Relaxed structures: Fe2PtNi

Films of Fe2PtNi with (110) faces were cut to different thicknesses. Each has the bulk's composition, and bare surfaces. Indices refer to the conventional cell of the ordered crystal (Pmmm). On the tetragonal axes of the simpler crystal in which Ni and Pt aren't told apart, (110) is of the type {101}. The in-plane lattice was held at the bulk's, and all atoms relaxed.

The (110) surface of Fe2PtNi (Pmmm), 4.2 Å film, spin-polarized, relaxed in PBEsol (VASP):
8
Lattice="5.1507 0 0 0 4.4596 0 0 0 15.1183" pbc="T T F"
Pt 0 0.739 6.448
Ni 2.575 0.696 6.561
Fe 1.34 2.93 6.612
Fe 3.81 2.93 6.612
Fe 1.34 1.388 8.507
Fe 3.81 1.388 8.507
Ni 2.575 3.623 8.558
Pt 0 3.58 8.67
